Relaxed structures: Ag2SnSe2Te

In Ag2SnSe2Te at 0.5 GPa, every Ag atom was replaced by Li, Cu or Au. Each began in the structure of Ag2SnSe2Te, and the atoms and the lattice relaxed at 0.5 GPa within its symmetry.

Ag2SnSe2Te (Cmc21), at 0.5 GPa, relaxed in PBEsol (VASP):
{"group": "Cmc2_1", "cell": {"a": 12.693, "b": 7.492, "c": 7.168}, "sites": [["Ag", "8b", 0.1724, 0.1582, 0.4983], ["Se", "8b", 0.1708, 0.1622, 0.1376], ["Sn", "4a", 0, 0.3125, 0.0449], ["Te", "4a", 0, 0.3256, 0.649]]}

Li2SnSe2Te (Cmc21), at 0.5 GPa, relaxed in PBEsol (VASP):
{"group": "Cmc2_1", "cell": {"a": 12.546, "b": 7.301, "c": 7.008}, "sites": [["Li", "8b", 0.1836, 0.1442, 0.4995], ["Se", "8b", 0.17, 0.1688, 0.1442], ["Sn", "4a", 0, 0.3163, 0.0402], ["Te", "4a", 0, 0.3136, 0.6382]]}

Cu2SnSe2Te (Cmc21), at 0.5 GPa, relaxed in PBEsol (VASP):
{"group": "Cmc2_1", "cell": {"a": 12.177, "b": 7.078, "c": 6.747}, "sites": [["Cu", "8b", 0.1789, 0.156, 0.5023], ["Se", "8b", 0.183, 0.1506, 0.148], ["Sn", "4a", 0, 0.3028, 0.0433], ["Te", "4a", 0, 0.304, 0.6219]]}

Au2SnSe2Te (Cmc21), at 0.5 GPa, relaxed in PBEsol (VASP):
{"group": "Cmc2_1", "cell": {"a": 12.665, "b": 7.389, "c": 7.128}, "sites": [["Au", "8b", 0.1542, 0.1377, 0.4878], ["Se", "8b", 0.1817, 0.1699, 0.1397], ["Sn", "4a", 0, 0.3018, 0.056], ["Te", "4a", 0, 0.3255, 0.6547]]}
